Relaxed structures: Pd6ZnPb

One point defect at a time was put into Pd6ZnPb: Pd vacancy (site 2 of 2); Zn-on-Pd antisite (site 2 of 2); Pd-on-Pb antisite. The perfect cell has 32 atoms. Its lattice was held, and the atoms relaxed.

A neutral Pd vacancy (site 2 of 2) in Pd6ZnPb (P4/mmm), 32-atom cell, relaxed in r2SCAN (VASP):
{"group": "Fmmm", "cell": {"a": 11.348, "b": 11.348, "c": 15.722}, "sites": [["Pb", "8d", 0.25, 0, 0.25], ["Pb", "8g", 0.2407, 0, 0.5], ["Pd", "4a", 0, 0, 0], ["Pd", "8e", 0.25, 0.25, 0], ["Pd", "8f", 0.25, 0.25, 0.25], ["Pd", "8i", 0, 0, 0.2502], ["Pd", "32p", 0.1191, 0.1292, 0.3767], ["Pd", "32p", 0.1211, 0.1288, 0.1243], ["Zn", "8c", 0, 0.25, 0.25], ["Zn", "8h", 0, 0.2466, 0]]}

A neutral Pd vacancy (site 2 of 2) in Pd6ZnPb (P4/mmm), 32-atom cell, relaxed in PBEsol (VASP):
{"group": "Fmmm", "cell": {"a": 11.234, "b": 11.234, "c": 15.605}, "sites": [["Pb", "8d", 0.25, 0, 0.25], ["Pb", "8g", 0.2396, 0, 0.5], ["Pd", "4a", 0, 0, 0], ["Pd", "8e", 0.25, 0.25, 0], ["Pd", "8f", 0.25, 0.25, 0.25], ["Pd", "8i", 0, 0, 0.2498], ["Pd", "32p", 0.1193, 0.1291, 0.3761], ["Pd", "32p", 0.1213, 0.1285, 0.124], ["Zn", "8c", 0, 0.25, 0.25], ["Zn", "8h", 0, 0.2479, 0]]}

A neutral Zn-on-Pd antisite (site 2 of 2) in Pd6ZnPb (P4/mmm), 32-atom cell, relaxed in r2SCAN (VASP):
{"group": "Fmmm", "cell": {"a": 11.348, "b": 11.348, "c": 15.722}, "sites": [["Pb", "8d", 0.25, 0, 0.25], ["Pb", "8g", 0.2418, 0, 0], ["Pd", "4a", 0, 0, 0], ["Pd", "8e", 0.25, 0.25, 0], ["Pd", "8f", 0.25, 0.25, 0.25], ["Pd", "8i", 0, 0, 0.2526], ["Pd", "32p", 0.1193, 0.1266, 0.38], ["Pd", "32p", 0.1203, 0.1306, 0.1265], ["Zn", "4b", 0, 0, 0.5], ["Zn", "8c", 0, 0.25, 0.25], ["Zn", "8h", 0, 0.2426, 0]]}

A neutral Zn-on-Pd antisite (site 2 of 2) in Pd6ZnPb (P4/mmm), 32-atom cell, relaxed in PBEsol (VASP):
{"group": "Fmmm", "cell": {"a": 11.234, "b": 11.234, "c": 15.605}, "sites": [["Pb", "8d", 0.25, 0, 0.25], ["Pb", "8g", 0.2427, 0, 0], ["Pd", "4a", 0, 0, 0], ["Pd", "8e", 0.25, 0.25, 0], ["Pd", "8f", 0.25, 0.25, 0.25], ["Pd", "8i", 0, 0, 0.252], ["Pd", "32p", 0.1196, 0.1268, 0.3792], ["Pd", "32p", 0.1207, 0.1303, 0.1262], ["Zn", "4b", 0, 0, 0.5], ["Zn", "8c", 0, 0.25, 0.25], ["Zn", "8h", 0, 0.2433, 0]]}

A neutral Pd-on-Pb antisite in Pd6ZnPb (P4/mmm), 32-atom cell, relaxed in r2SCAN (VASP):
{"group": "I4/mmm", "cell": {"a": 8.024, "c": 15.722}, "sites": [["Pb", "2a", 0, 0, 0], ["Pb", "4e", 0, 0, 0.25], ["Pd", "2b", 0, 0, 0.5], ["Pd", "8f", 0.25, 0.25, 0.25], ["Pd", "8h", 0.2478, 0.2478, 0.5], ["Pd", "16n", 0, 0.2534, 0.3771], ["Pd", "16n", 0, 0.262, 0.1244], ["Zn", "4c", 0, 0.5, 0], ["Zn", "4d", 0, 0.5, 0.25]]}

A neutral Pd-on-Pb antisite in Pd6ZnPb (P4/mmm), 32-atom cell, relaxed in PBEsol (VASP):
{"group": "I4/mmm", "cell": {"a": 7.944, "c": 15.605}, "sites": [["Pb", "2a", 0, 0, 0], ["Pb", "4e", 0, 0, 0.2495], ["Pd", "2b", 0, 0, 0.5], ["Pd", "8f", 0.25, 0.25, 0.25], ["Pd", "8h", 0.2476, 0.2476, 0.5], ["Pd", "16n", 0, 0.2524, 0.3773], ["Pd", "16n", 0, 0.2618, 0.1244], ["Zn", "4c", 0, 0.5, 0], ["Zn", "4d", 0, 0.5, 0.25]]}
